Relaxed structures: Y2BiTe

In Y2BiTe, every Te atom was replaced by S or Se. Each began in the structure of Y2BiTe, and the atoms and the lattice relaxed within its symmetry.

Y2BiS (Fd-3m), relaxed in PBEsol (GPAW):
{"group": "Fd-3m", "origin": 2, "cell": {"a": 11.692}, "sites": [["Bi", "16c", 0, 0, 0], ["S", "16d", 0, 0, 0.5], ["Y", "32e", 0.0118, 0.0118, 0.7382]]}

Y2BiSe (Fd-3m), relaxed in PBEsol (GPAW):
{"group": "Fd-3m", "origin": 2, "cell": {"a": 11.923}, "sites": [["Bi", "16c", 0, 0, 0], ["Se", "16d", 0, 0, 0.5], ["Y", "32e", 0.0078, 0.0078, 0.7422]]}

Y2BiSe (Fd-3m), held on the lattice of Y2BiTe, relaxed in r2SCAN (VASP):
{"group": "Fd-3m", "origin": 2, "cell": {"a": 12.496}, "sites": [["Bi", "16d", 0, 0, 0.5], ["Se", "16c", 0, 0, 0], ["Y", "32e", 0.0064, 0.0064, 0.2436]]}

Y2BiSe (Fd-3m), held on the lattice of Y2BiTe, relaxed in PBEsol (GPAW):
{"group": "Fd-3m", "origin": 2, "cell": {"a": 12.31}, "sites": [["Bi", "16d", 0, 0, 0.5], ["Se", "16c", 0, 0, 0], ["Y", "32e", 0.0073, 0.0073, 0.2427]]}
